Relaxed structures: ScInAl2N4

In ScInAl2N4, one N atom in 32 (site 1 of 8) was replaced by C or O. All runs used one cell of 64 atoms, in which the atoms and the lattice relaxed.

ScInAl2N4 (P3m1), relaxed in r2SCAN:
{"group": "P3m1", "cell": {"a": 3.308, "c": 21.367}, "sites": [["Al", "1b", "1/3", "2/3", 0.1313], ["Al", "1b", "1/3", "2/3", 0.3569], ["Al", "1b", "1/3", "2/3", 0.8862], ["Al", "1c", "2/3", "1/3", 0.2439], ["In", "1c", "2/3", "1/3", 0.4847], ["In", "1c", "2/3", "1/3", 0.7594], ["N", "1b", "1/3", "2/3", 0.0439], ["N", "1b", "1/3", "2/3", 0.2686], ["N", "1b", "1/3", "2/3", 0.5251], ["N", "1b", "1/3", "2/3", 0.7984], ["N", "1c", "2/3", "1/3", 0.1557], ["N", "1c", "2/3", "1/3", 0.3813], ["N", "1c", "2/3", "1/3", 0.6577], ["N", "1c", "2/3", "1/3", 0.9116], ["Sc", "1b", "1/3", "2/3", 0.6239], ["Sc", "1c", "2/3", "1/3", 0.0114]]}

ScInAl2N4 (P3m1), relaxed in PBEsol:
{"group": "P3m1", "cell": {"a": 3.307, "c": 21.286}, "sites": [["Al", "1a", 0, 0, 0.1134], ["Al", "1a", 0, 0, 0.6426], ["Al", "1a", 0, 0, 0.869], ["Al", "1c", "2/3", "1/3", 0.7559], ["In", "1c", "2/3", "1/3", 0.2408], ["In", "1c", "2/3", "1/3", 0.5149], ["N", "1a", 0, 0, 0.2018], ["N", "1a", 0, 0, 0.4746], ["N", "1a", 0, 0, 0.7315], ["N", "1a", 0, 0, 0.9569], ["N", "1c", "2/3", "1/3", 0.0882], ["N", "1c", "2/3", "1/3", 0.3427], ["N", "1c", "2/3", "1/3", 0.6184], ["N", "1c", "2/3", "1/3", 0.8447], ["Sc", "1a", 0, 0, 0.3759], ["Sc", "1c", "2/3", "1/3", 0.9887]]}

ScInAl2N4 (P3m1), relaxed in r2SCAN+D3(BJ):
{"group": "P3m1", "cell": {"a": 3.297, "c": 21.299}, "sites": [["Al", "1a", 0, 0, 0.1137], ["Al", "1a", 0, 0, 0.6431], ["Al", "1a", 0, 0, 0.8687], ["Al", "1c", "2/3", "1/3", 0.7561], ["In", "1c", "2/3", "1/3", 0.2406], ["In", "1c", "2/3", "1/3", 0.5155], ["N", "1a", 0, 0, 0.2015], ["N", "1a", 0, 0, 0.475], ["N", "1a", 0, 0, 0.7314], ["N", "1a", 0, 0, 0.956], ["N", "1c", "2/3", "1/3", 0.0883], ["N", "1c", "2/3", "1/3", 0.3423], ["N", "1c", "2/3", "1/3", 0.6188], ["N", "1c", "2/3", "1/3", 0.8443], ["Sc", "1a", 0, 0, 0.3761], ["Sc", "1c", "2/3", "1/3", 0.9886]]}

C substituting for N (site 1 of 8) in ScInAl2N4 (P3m1), 1 in 32, relaxed in r2SCAN:
{"group": "P3m1", "cell": {"a": 6.611, "c": 21.461}, "sites": [["Al", "1a", 0, 0, 0.1104], ["Al", "1a", 0, 0, 0.6433], ["Al", "1a", 0, 0, 0.8682], ["Al", "1b", "1/3", "2/3", 0.7556], ["Al", "3d", 0.0007, 0.5004, 0.8681], ["Al", "3d", 0.3333, 0.1667, 0.7559], ["Al", "3d", 0.5001, 0.0003, 0.6433], ["Al", "3d", 0.5008, 0.0017, 0.1132], ["C", "1a", 0, 0, 0.2012], ["In", "1b", "1/3", "2/3", 0.2401], ["In", "1b", "1/3", "2/3", 0.5167], ["In", "3d", 0.3329, 0.1664, 0.5159], ["In", "3d", 0.3332, 0.1666, 0.2431], ["N", "1a", 0, 0, 0.475], ["N", "1a", 0, 0, 0.7312], ["N", "1a", 0, 0, 0.9552], ["N", "1b", "1/3", "2/3", 0.0886], ["N", "1b", "1/3", "2/3", 0.3417], ["N", "1b", "1/3", "2/3", 0.6193], ["N", "1b", "1/3", "2/3", 0.8434], ["N", "3d", 0.0008, 0.5004, 0.476], ["N", "3d", 0.0015, 0.5007, 0.955], ["N", "3d", 0.3332, 0.1666, 0.6189], ["N", "3d", 0.3333, 0.1666, 0.8438], ["N", "3d", 0.3361, 0.1681, 0.3444], ["N", "3d", 0.3362, 0.1681, 0.0864], ["N", "3d", 0.5001, 0.0003, 0.7312], ["N", "3d", 0.5013, 0.0026, 0.2016], ["Sc", "1a", 0, 0, 0.3766], ["Sc", "1b", "1/3", "2/3", 0.9886], ["Sc", "3d", 0.0013, 0.5006, 0.3776], ["Sc", "3d", 0.3342, 0.1671, 0.9872]]}

C substituting for N (site 1 of 8) in ScInAl2N4 (P3m1), 1 in 32, relaxed in PBEsol:
{"group": "P3m1", "cell": {"a": 6.607, "c": 21.383}, "sites": [["Al", "1a", 0, 0, 0.11], ["Al", "1a", 0, 0, 0.6428], ["Al", "1a", 0, 0, 0.8685], ["Al", "1b", "1/3", "2/3", 0.7555], ["Al", "3d", 0.0007, 0.5004, 0.8683], ["Al", "3d", 0.3333, "1/6", 0.7558], ["Al", "3d", 0.5002, 0.0003, 0.6428], ["Al", "3d", 0.5008, 0.0016, 0.1128], ["C", "1a", 0, 0, 0.2014], ["In", "1b", "1/3", "2/3", 0.2404], ["In", "1b", "1/3", "2/3", 0.5163], ["In", "3d", 0.3328, 0.1664, 0.5155], ["In", "3d", 0.3329, 0.1664, 0.2434], ["N", "1a", 0, 0, 0.4745], ["N", "1a", 0, 0, 0.7313], ["N", "1a", 0, 0, 0.956], ["N", "1b", "1/3", "2/3", 0.0884], ["N", "1b", "1/3", "2/3", 0.3421], ["N", "1b", "1/3", "2/3", 0.6191], ["N", "1b", "1/3", "2/3", 0.8438], ["N", "3d", 0.0008, 0.5004, 0.4757], ["N", "3d", 0.0015, 0.5007, 0.9558], ["N", "3d", 0.3332, 0.1666, 0.6186], ["N", "3d", 0.3333, 0.1666, 0.8442], ["N", "3d", 0.3362, 0.1681, 0.3447], ["N", "3d", 0.3363, 0.1682, 0.0862], ["N", "3d", 0.5002, 0.0003, 0.7313], ["N", "3d", 0.5013, 0.0026, 0.2019], ["Sc", "1a", 0, 0, 0.3763], ["Sc", "1b", "1/3", "2/3", 0.9887], ["Sc", "3d", 0.0013, 0.5006, 0.3774], ["Sc", "3d", 0.3342, 0.1671, 0.9873]]}

C substituting for N (site 1 of 8) in ScInAl2N4 (P3m1), 1 in 32, relaxed in r2SCAN+D3(BJ):
{"group": "P3m1", "cell": {"a": 6.59, "c": 21.393}, "sites": [["Al", "1a", 0, 0, 0.1102], ["Al", "1a", 0, 0, 0.6433], ["Al", "1a", 0, 0, 0.8682], ["Al", "1b", "1/3", "2/3", 0.7556], ["Al", "3d", 0.0007, 0.5004, 0.868], ["Al", "3d", 0.3333, 0.1667, 0.7559], ["Al", "3d", 0.5002, 0.0003, 0.6433], ["Al", "3d", 0.5008, 0.0017, 0.113], ["C", "1a", 0, 0, 0.2011], ["In", "1b", "1/3", "2/3", 0.2401], ["In", "1b", "1/3", "2/3", 0.5169], ["In", "3d", 0.3329, 0.1664, 0.516], ["In", "3d", 0.3331, 0.1666, 0.2432], ["N", "1a", 0, 0, 0.475], ["N", "1a", 0, 0, 0.7313], ["N", "1a", 0, 0, 0.9552], ["N", "1b", "1/3", "2/3", 0.0886], ["N", "1b", "1/3", "2/3", 0.3416], ["N", "1b", "1/3", "2/3", 0.6194], ["N", "1b", "1/3", "2/3", 0.8434], ["N", "3d", 0.0009, 0.5004, 0.476], ["N", "3d", 0.0015, 0.5008, 0.9549], ["N", "3d", 0.3332, 0.1666, 0.619], ["N", "3d", 0.3333, 0.1666, 0.8438], ["N", "3d", 0.3362, 0.1681, 0.3443], ["N", "3d", 0.3362, 0.1681, 0.0864], ["N", "3d", 0.5002, 0.0003, 0.7313], ["N", "3d", 0.5014, 0.0027, 0.2015], ["Sc", "1a", 0, 0, 0.3766], ["Sc", "1b", "1/3", "2/3", 0.9886], ["Sc", "3d", 0.0013, 0.5007, 0.3777], ["Sc", "3d", 0.3342, 0.1671, 0.9872]]}

O substituting for N (site 1 of 8) in ScInAl2N4 (P3m1), 1 in 32, relaxed in r2SCAN:
{"group": "P3m1", "cell": {"a": 6.607, "c": 21.435}, "sites": [["Al", "1a", 0, 0, 0.1088], ["Al", "1a", 0, 0, 0.6437], ["Al", "1a", 0, 0, 0.8682], ["Al", "1b", "1/3", "2/3", 0.7559], ["Al", "3d", 0.0004, 0.5002, 0.868], ["Al", "3d", 0.0005, 0.5002, 0.1132], ["Al", "3d", 0.3333, 0.1666, 0.7561], ["Al", "3d", 0.5001, 0.0002, 0.6437], ["In", "1b", "1/3", "2/3", 0.2421], ["In", "1b", "1/3", "2/3", 0.5169], ["In", "3d", 0.3323, 0.1662, 0.5162], ["In", "3d", 0.3337, 0.1669, 0.2419], ["N", "1a", 0, 0, 0.4744], ["N", "1a", 0, 0, 0.732], ["N", "1a", 0, 0, 0.9557], ["N", "1b", "1/3", "2/3", 0.0879], ["N", "1b", "1/3", "2/3", 0.3433], ["N", "1b", "1/3", "2/3", 0.6201], ["N", "1b", "1/3", "2/3", 0.8441], ["N", "3d", 0.0003, 0.5001, 0.476], ["N", "3d", 0.0006, 0.5003, 0.9553], ["N", "3d", 0.3331, 0.1665, 0.0873], ["N", "3d", 0.3332, 0.1666, 0.8444], ["N", "3d", 0.3332, 0.1666, 0.6197], ["N", "3d", 0.3349, 0.1674, 0.3427], ["N", "3d", 0.5001, 0.0003, 0.732], ["N", "3d", 0.5003, 0.0006, 0.2011], ["O", "1a", 0, 0, 0.1941], ["Sc", "1a", 0, 0, 0.3762], ["Sc", "1b", "1/3", "2/3", 0.9879], ["Sc", "3d", 0.3342, 0.1671, 0.9872], ["Sc", "3d", 0.5, 0, 0.3782]]}

O substituting for N (site 1 of 8) in ScInAl2N4 (P3m1), 1 in 32, relaxed in PBEsol:
{"group": "P3m1", "cell": {"a": 6.605, "c": 21.341}, "sites": [["Al", "1a", 0, 0, 0.1084], ["Al", "1a", 0, 0, 0.6432], ["Al", "1a", 0, 0, 0.8684], ["Al", "1b", "1/3", "2/3", 0.7557], ["Al", "3d", 0.0004, 0.5002, 0.8682], ["Al", "3d", 0.0005, 0.5003, 0.1127], ["Al", "3d", 0.3333, 0.1666, 0.756], ["Al", "3d", 0.5001, 0.0002, 0.6432], ["In", "1b", "1/3", "2/3", 0.2423], ["In", "1b", "1/3", "2/3", 0.5165], ["In", "3d", 0.3322, 0.1661, 0.5158], ["In", "3d", 0.3343, 0.1672, 0.2421], ["N", "1a", 0, 0, 0.4739], ["N", "1a", 0, 0, 0.7322], ["N", "1a", 0, 0, 0.9566], ["N", "1b", "1/3", "2/3", 0.0876], ["N", "1b", "1/3", "2/3", 0.3436], ["N", "1b", "1/3", "2/3", 0.62], ["N", "1b", "1/3", "2/3", 0.8446], ["N", "3d", 0.0002, 0.5001, 0.4757], ["N", "3d", 0.0006, 0.5003, 0.9561], ["N", "3d", 0.3331, 0.1666, 0.8449], ["N", "3d", 0.3332, 0.1666, 0.0871], ["N", "3d", 0.3332, 0.1666, 0.6194], ["N", "3d", 0.3349, 0.1674, 0.3429], ["N", "3d", 0.5001, 0.0003, 0.2014], ["N", "3d", 0.5002, 0.0003, 0.7322], ["O", "1a", 0, 0, 0.1945], ["Sc", "1a", 0, 0, 0.3758], ["Sc", "1b", "1/3", "2/3", 0.9879], ["Sc", "3d", 0.3342, 0.1671, 0.9872], ["Sc", "3d", 0.5001, 0.0001, 0.3779]]}

O substituting for N (site 1 of 8) in ScInAl2N4 (P3m1), 1 in 32, relaxed in r2SCAN+D3(BJ):
{"group": "P3m1", "cell": {"a": 6.585, "c": 21.366}, "sites": [["Al", "1a", 0, 0, 0.1086], ["Al", "1a", 0, 0, 0.6438], ["Al", "1a", 0, 0, 0.8681], ["Al", "1b", "1/3", "2/3", 0.7559], ["Al", "3d", 0.0004, 0.5002, 0.8679], ["Al", "3d", 0.0005, 0.5002, 0.113], ["Al", "3d", 0.3333, 0.1666, 0.7561], ["Al", "3d", 0.5001, 0.0002, 0.6438], ["In", "1b", "1/3", "2/3", 0.2421], ["In", "1b", "1/3", "2/3", 0.5171], ["In", "3d", 0.3322, 0.1661, 0.5164], ["In", "3d", 0.3334, 0.1667, 0.2419], ["N", "1a", 0, 0, 0.4743], ["N", "1a", 0, 0, 0.7321], ["N", "1a", 0, 0, 0.9557], ["N", "1b", "1/3", "2/3", 0.0878], ["N", "1b", "1/3", "2/3", 0.3432], ["N", "1b", "1/3", "2/3", 0.6203], ["N", "1b", "1/3", "2/3", 0.8441], ["N", "3d", 0.0003, 0.5001, 0.4761], ["N", "3d", 0.0006, 0.5003, 0.9552], ["N", "3d", 0.3331, 0.1666, 0.8444], ["N", "3d", 0.3332, 0.1666, 0.0873], ["N", "3d", 0.3332, 0.1666, 0.6198], ["N", "3d", 0.335, 0.1675, 0.3426], ["N", "3d", 0.5001, 0.0003, 0.7321], ["N", "3d", 0.5003, 0.0006, 0.201], ["O", "1a", 0, 0, 0.1939], ["Sc", "1a", 0, 0, 0.3761], ["Sc", "1b", "1/3", "2/3", 0.9879], ["Sc", "3d", 0.3342, 0.1671, 0.9871], ["Sc", "3d", 0.5, 0, 0.3783]]}
